Relaxed structures: Ge4WSnO8

In Ge4WSnO8, every Sn atom was replaced by Si, Zr or Pb. Each began in the structure of Ge4WSnO8, and the atoms and the lattice relaxed within its symmetry.

Ge4WPbO8 (P2/m), held on the lattice of Ge4WSnO8, relaxed in PBEsol (VASP):
{"group": "P2/m", "cell": {"a": 7.037, "b": 2.99, "c": 9.033, "beta": 90.5}, "sites": [["Ge", "2n", 0.0651, 0.5, 0.6532], ["Ge", "2n", 0.4408, 0.5, 0.1565], ["O", "2m", 0.1561, 0, 0.7573], ["O", "2m", 0.4277, 0, 0.3002], ["O", "2n", 0.1898, 0.5, 0.148], ["O", "2n", 0.3158, 0.5, 0.5409], ["Pb", "1a", 0, 0, 0], ["W", "1g", 0.5, 0, 0.5]]}
